Relaxed structures: TiReS4

The amount of Bi in a sheet of strained TiReS4 was varied, by putting it in place of one Re atom in cells of 36 and 24 atoms. In each cell the atoms relaxed at a fixed lattice.

A sheet of TiReS4, under -0.75% of biaxial strain in its plane, relaxed in PBEsol (VASP):
6
Lattice="5.5149 0 0 0 3.1338 0 0 0 16.2725" pbc="T T F"
S 3.71 0 6.623
S 0.912 1.567 6.588
Ti 1.798 0 8.136
Re 4.626 1.567 8.136
S 3.71 0 9.65
S 0.912 1.567 9.684

Bi substituting for Re in a sheet of TiReS4, under -0.75% of biaxial strain in its plane, 16.7% Bi, relaxed in PBEsol (VASP):
36
Lattice="-5.5149 9.4014 0 -5.5149 -9.4014 0 0 0 16.2725" pbc="T T F"
S -4.352 1.567 6.506
S -7.249 -6.305 6.587
S -4.631 -4.657 6.564
S -7.379 -3.258 6.569
S -1.865 -3.01 6.569
S -4.648 -1.544 6.61
S -7.456 -0.312 6.577
S -1.734 0.038 6.587
S -10.043 1.567 6.584
S -7.456 3.446 6.577
S -4.648 4.678 6.61
S -4.631 7.791 6.564
Re -6.327 -7.835 8.136
Ti -3.785 -6.185 8.136
Re -6.424 -4.728 8.136
Ti -3.701 -3.096 8.136
Re -6.454 -1.781 8.136
Re -0.909 -1.54 8.136
Ti -9.3 -0.083 8.136
Ti -3.563 -0.029 8.136
Bi -6.406 1.567 8.136
Ti -3.563 3.163 8.136
Re -6.454 4.915 8.136
Ti -3.701 6.23 8.136
S -7.249 -6.305 9.686
S -4.631 -4.657 9.708
S -7.379 -3.258 9.704
S -1.865 -3.01 9.704
S -4.648 -1.544 9.663
S -7.456 -0.312 9.695
S -1.734 0.038 9.686
S -10.043 1.567 9.689
S -7.456 3.446 9.695
S -4.648 4.678 9.663
S -4.631 7.791 9.708
S -4.352 1.567 9.766

Bi substituting for Re in a sheet of TiReS4, under -0.75% of biaxial strain in its plane, 25% Bi, relaxed in PBEsol (VASP):
24
Lattice="-5.5149 6.2676 0 -5.5149 -6.2676 0 0 0 16.2725" pbc="T T F"
S -4.366 1.567 6.502
S -4.52 -4.701 6.582
S -7.273 -3.231 6.553
S -4.675 -1.497 6.596
S -7.487 -0.285 6.555
S -1.758 0.097 6.553
S -7.487 3.419 6.555
S -4.675 4.631 6.596
Re -6.344 -4.701 8.136
Ti -3.765 -3.062 8.136
Re -6.466 -1.726 8.136
Ti -9.28 -0.071 8.136
Ti -3.572 -0.006 8.136
Bi -6.408 1.567 8.136
Ti -3.572 3.14 8.136
Re -6.466 4.859 8.136
S -4.52 -4.701 9.69
S -7.273 -3.231 9.72
S -4.675 -1.497 9.676
S -7.487 -0.285 9.717
S -1.758 0.097 9.72
S -7.487 3.419 9.717
S -4.675 4.631 9.676
S -4.366 1.567 9.77
